Relaxed structures: Al2GaP2As

Biaxial strain was applied to Al2GaP2As in the (110) plane. Positive strain is tensile. The atoms and the rest of the lattice relaxed, so that the only stress is the imposed one.

Al2GaP2As (I4mm), relaxed in MS-PBEl (VASP):
{"group": "I4mm", "cell": {"a": 3.64, "c": 15.496}, "sites": [["Al", "2a", 0, 0, 0.6738], ["Al", "2a", 0, 0, 0.9966], ["As", "2a", 0, 0, 0.5059], ["Ga", "2a", 0, 0, 0.3283], ["P", "2a", 0, 0, 0.1612], ["P", "2a", 0, 0, 0.8342]]}

Al2GaP2As (I4mm), +0.5% biaxial strain in the (110) plane, relaxed in r2SCAN (VASP):
{"group": "Fmm2", "cell": {"a": 5.118, "b": 5.16, "c": 15.551}, "sites": [["Al", "4a", 0, 0, 0.0027], ["Al", "4a", 0, 0, 0.3272], ["As", "4a", 0, 0, 0.4945], ["Ga", "4a", 0, 0, 0.6724], ["P", "4a", 0, 0, 0.1659], ["P", "4a", 0, 0, 0.8374]]}

Al2GaP2As (I4mm), +0.5% biaxial strain in the (110) plane, relaxed in PBEsol (VASP):
{"group": "Fmm2", "cell": {"a": 5.108, "b": 5.147, "c": 15.505}, "sites": [["Al", "4a", 0, 0, 0.0028], ["Al", "4a", 0, 0, 0.3267], ["As", "4a", 0, 0, 0.4951], ["Ga", "4a", 0, 0, 0.6723], ["P", "4a", 0, 0, 0.1656], ["P", "4a", 0, 0, 0.8375]]}

Al2GaP2As (I4mm), +0.5% biaxial strain in the (110) plane, relaxed in MS-PBEl (VASP):
{"group": "Fmm2", "cell": {"a": 5.132, "b": 5.173, "c": 15.576}, "sites": [["Al", "4a", 0, 0, 0.0035], ["Al", "4a", 0, 0, 0.3261], ["As", "4a", 0, 0, 0.4937], ["Ga", "4a", 0, 0, 0.6725], ["P", "4a", 0, 0, 0.1656], ["P", "4a", 0, 0, 0.8386]]}

Al2GaP2As (I4mm), +1% biaxial strain in the (110) plane, relaxed in r2SCAN (VASP):
{"group": "Fmm2", "cell": {"a": 5.102, "b": 5.186, "c": 15.629}, "sites": [["Al", "4a", 0, 0, 0.0028], ["Al", "4a", 0, 0, 0.3272], ["As", "4a", 0, 0, 0.4942], ["Ga", "4a", 0, 0, 0.6726], ["P", "4a", 0, 0, 0.1659], ["P", "4a", 0, 0, 0.8373]]}

Al2GaP2As (I4mm), +1% biaxial strain in the (110) plane, relaxed in PBEsol (VASP):
{"group": "Fmm2", "cell": {"a": 5.095, "b": 5.173, "c": 15.582}, "sites": [["Al", "4a", 0, 0, 0.0029], ["Al", "4a", 0, 0, 0.3267], ["As", "4a", 0, 0, 0.4949], ["Ga", "4a", 0, 0, 0.6726], ["P", "4a", 0, 0, 0.1656], ["P", "4a", 0, 0, 0.8374]]}

Al2GaP2As (I4mm), +1% biaxial strain in the (110) plane, relaxed in MS-PBEl (VASP):
{"group": "Fmm2", "cell": {"a": 5.118, "b": 5.199, "c": 15.654}, "sites": [["Al", "4a", 0, 0, 0.0037], ["Al", "4a", 0, 0, 0.3261], ["As", "4a", 0, 0, 0.4934], ["Ga", "4a", 0, 0, 0.6725], ["P", "4a", 0, 0, 0.1656], ["P", "4a", 0, 0, 0.8386]]}

Al2GaP2As (I4mm), +1.5% biaxial strain in the (110) plane, relaxed in r2SCAN (VASP):
{"group": "Fmm2", "cell": {"a": 5.086, "b": 5.211, "c": 15.706}, "sites": [["Al", "4a", 0, 0, 0.0031], ["Al", "4a", 0, 0, 0.3273], ["As", "4a", 0, 0, 0.4937], ["Ga", "4a", 0, 0, 0.6732], ["P", "4a", 0, 0, 0.1657], ["P", "4a", 0, 0, 0.837]]}

Al2GaP2As (I4mm), +1.5% biaxial strain in the (110) plane, relaxed in PBEsol (VASP):
{"group": "Fmm2", "cell": {"a": 5.081, "b": 5.198, "c": 15.659}, "sites": [["Al", "4a", 0, 0, 0.003], ["Al", "4a", 0, 0, 0.3266], ["As", "4a", 0, 0, 0.4945], ["Ga", "4a", 0, 0, 0.6729], ["P", "4a", 0, 0, 0.1655], ["P", "4a", 0, 0, 0.8374]]}

Al2GaP2As (I4mm), +1.5% biaxial strain in the (110) plane, other dimensions held, relaxed in r2SCAN (VASP):
{"group": "Fmm2", "cell": {"a": 5.134, "b": 5.211, "c": 15.706}, "sites": [["Al", "4a", 0, 0, 0.0029], ["Al", "4a", 0, 0, 0.3273], ["As", "4a", 0, 0, 0.4939], ["Ga", "4a", 0, 0, 0.6731], ["P", "4a", 0, 0, 0.1659], ["P", "4a", 0, 0, 0.837]]}

Al2GaP2As (I4mm), +1.5% biaxial strain in the (110) plane, other dimensions held, relaxed in PBEsol (VASP):
{"group": "Fmm2", "cell": {"a": 5.122, "b": 5.198, "c": 15.659}, "sites": [["Al", "4a", 0, 0, 0.0029], ["Al", "4a", 0, 0, 0.3267], ["As", "4a", 0, 0, 0.4947], ["Ga", "4a", 0, 0, 0.6728], ["P", "4a", 0, 0, 0.1656], ["P", "4a", 0, 0, 0.8373]]}
